Relaxed structures: Ti2NbGe2

One point defect at a time was put into Ti2NbGe2: Nb-on-Ti antisite; Ge vacancy. The perfect cell has 40 atoms. Its lattice was held, and the atoms relaxed.

A neutral Nb-on-Ti antisite in Ti2NbGe2 (P4/mbm), 40-atom cell, relaxed in r2SCAN:
{"group": "Imm2", "cell": {"a": 9.641, "b": 13.905, "c": 9.641}, "sites": [["Ge", "4d", 0, 0.1244, 0.1318], ["Ge", "4d", 0, 0.1274, 0.8716], ["Ge", "4d", 0, 0.3752, 0.8691], ["Ge", "4d", 0, 0.3754, 0.1303], ["Ge", "8e", 0.1309, 0.3752, 0.4998], ["Ge", "8e", 0.1313, 0.1263, 0.4988], ["Nb", "2a", 0, 0, 0.6723], ["Nb", "8e", 0.2498, 0.3752, 0.7497], ["Nb", "8e", 0.2498, 0.125, 0.7499], ["Ti", "2a", 0, 0, 0.3317], ["Ti", "2b", 0, 0.5, 0.329], ["Ti", "2b", 0, 0.5, 0.6702], ["Ti", "4c", 0.1703, 0, 0.9994], ["Ti", "4c", 0.1711, 0.5, 0.9992], ["Ti", "4d", 0, 0.2503, 0.3287], ["Ti", "4d", 0, 0.2504, 0.6702], ["Ti", "8e", 0.1706, 0.25, 0.0008]]}

A neutral Nb-on-Ti antisite in Ti2NbGe2 (P4/mbm), 40-atom cell, relaxed in PBEsol:
{"group": "Imm2", "cell": {"a": 9.596, "b": 13.716, "c": 9.596}, "sites": [["Ge", "4d", 0, 0.1244, 0.1322], ["Ge", "4d", 0, 0.1276, 0.8712], ["Ge", "4d", 0, 0.3752, 0.8689], ["Ge", "4d", 0, 0.3754, 0.1307], ["Ge", "8e", 0.1313, 0.3753, 0.4998], ["Ge", "8e", 0.1316, 0.1264, 0.4987], ["Nb", "2a", 0, 0, 0.672], ["Nb", "8e", 0.2498, 0.3753, 0.7497], ["Nb", "8e", 0.2498, 0.125, 0.7498], ["Ti", "2a", 0, 0, 0.3318], ["Ti", "2b", 0, 0.5, 0.3292], ["Ti", "2b", 0, 0.5, 0.6702], ["Ti", "4c", 0.17, 0, 0.9991], ["Ti", "4c", 0.1712, 0.5, 0.9994], ["Ti", "4d", 0, 0.2503, 0.3288], ["Ti", "4d", 0, 0.2505, 0.67], ["Ti", "8e", 0.1705, 0.25, 0.001]]}

A neutral Ge vacancy in Ti2NbGe2 (P4/mbm), 40-atom cell, relaxed in r2SCAN:
{"group": "Imm2", "cell": {"a": 9.641, "b": 13.905, "c": 9.641}, "sites": [["Ge", "2a", 0, 0, 0.1161], ["Ge", "2b", 0, 0.5, 0.1333], ["Ge", "2b", 0, 0.5, 0.8702], ["Ge", "4c", 0.1302, 0, 0.4998], ["Ge", "4c", 0.1319, 0.5, 0.4989], ["Ge", "4d", 0, 0.246, 0.8702], ["Ge", "4d", 0, 0.2509, 0.1318], ["Ge", "8e", 0.1302, 0.2489, 0.4997], ["Nb", "4c", 0.2445, 0, 0.7503], ["Nb", "4c", 0.25, 0, 0.2502], ["Nb", "8e", 0.2497, 0.2502, 0.7494], ["Ti", "4d", 0, 0.1226, 0.3266], ["Ti", "4d", 0, 0.1233, 0.6706], ["Ti", "4d", 0, 0.3749, 0.6716], ["Ti", "4d", 0, 0.3753, 0.3302], ["Ti", "8e", 0.1706, 0.3757, 0.0003], ["Ti", "8e", 0.1721, 0.1256, 0.0035]]}

A neutral Ge vacancy in Ti2NbGe2 (P4/mbm), 40-atom cell, relaxed in PBEsol:
{"group": "Imm2", "cell": {"a": 9.596, "b": 13.716, "c": 9.596}, "sites": [["Ge", "2a", 0, 0, 0.1162], ["Ge", "2b", 0, 0.5, 0.1339], ["Ge", "2b", 0, 0.5, 0.8697], ["Ge", "4c", 0.1305, 0, 0.5], ["Ge", "4c", 0.132, 0.5, 0.499], ["Ge", "4d", 0, 0.2466, 0.8698], ["Ge", "4d", 0, 0.2506, 0.132], ["Ge", "8e", 0.1305, 0.2487, 0.4999], ["Nb", "4c", 0.2446, 0, 0.7506], ["Nb", "4c", 0.2497, 0, 0.25], ["Nb", "8e", 0.2497, 0.2503, 0.7496], ["Ti", "4d", 0, 0.1226, 0.3267], ["Ti", "4d", 0, 0.1231, 0.6719], ["Ti", "4d", 0, 0.3748, 0.6712], ["Ti", "4d", 0, 0.3751, 0.3304], ["Ti", "8e", 0.1703, 0.3757, 0.0003], ["Ti", "8e", 0.1717, 0.1255, 0.0022]]}
